Relaxed structures: Co3Ag3Sn2

In Co3Ag3Sn2, the spins of the Co atoms were started parallel, alternating in sign from one plane of Co to the next, or absent. Indices refer to the conventional cell of the ordered crystal (R3m). The atoms, the lattice and the sizes of the moments relaxed in each state.

Co3Ag3Sn2 (R3m), spins ferromagnetic, unstable to distortion according to a learned potential, relaxed in PBE (VASP):
{"group": "R3m", "cell": {"a": 4.425, "c": 23.647}, "sites": [["Ag", "3a", 0, 0, 0.1295], ["Ag", "3a", 0, 0, 0.6242], ["Ag", "3a", 0, 0, 0.7461], ["Co", "3a", 0, 0, 0.2468], ["Co", "3a", 0, 0, 0.3465], ["Co", "3a", 0, 0, 0.8903], ["Sn", "3a", 0, 0, 0.007], ["Sn", "3a", 0, 0, 0.5096]]}

Co3Ag3Sn2 (started in R3m), spins alternating (10-10) planes, relaxed in PBE (VASP):
{"group": "Pm", "cell": {"a": 7.997, "b": 4.207, "c": 8.718, "beta": 117.23}, "sites": [["Ag", "1a", 0.1504, 0, 0.7624], ["Ag", "1a", 0.5927, 0, 0.7242], ["Ag", "1a", 0.7645, 0, 0.5111], ["Ag", "1b", 0.0929, 0.5, 0.2244], ["Ag", "1b", 0.2646, 0.5, 0.0112], ["Ag", "1b", 0.6506, 0.5, 0.2624], ["Co", "1a", 0.2243, 0, 0.4626], ["Co", "1a", 0.3675, 0, 0.2703], ["Co", "1a", 0.8962, 0, 0.2648], ["Co", "1b", 0.3963, 0.5, 0.7647], ["Co", "1b", 0.7244, 0.5, 0.9626], ["Co", "1b", 0.8676, 0.5, 0.7703], ["Sn", "1a", 0.5327, 0, 0.0174], ["Sn", "1a", 0.9713, 0, 0.9872], ["Sn", "1b", 0.0328, 0.5, 0.5174], ["Sn", "1b", 0.4714, 0.5, 0.4872]]}

Co3Ag3Sn2 (R3m), no spin, relaxed in PBE (VASP):
{"group": "R3m", "cell": {"a": 4.385, "c": 23.558}, "sites": [["Ag", "3a", 0, 0, 0.2531], ["Ag", "3a", 0, 0, 0.375], ["Ag", "3a", 0, 0, 0.8702], ["Co", "3a", 0, 0, 0.113], ["Co", "3a", 0, 0, 0.6528], ["Co", "3a", 0, 0, 0.7528], ["Sn", "3a", 0, 0, 0.4887], ["Sn", "3a", 0, 0, 0.9944]]}
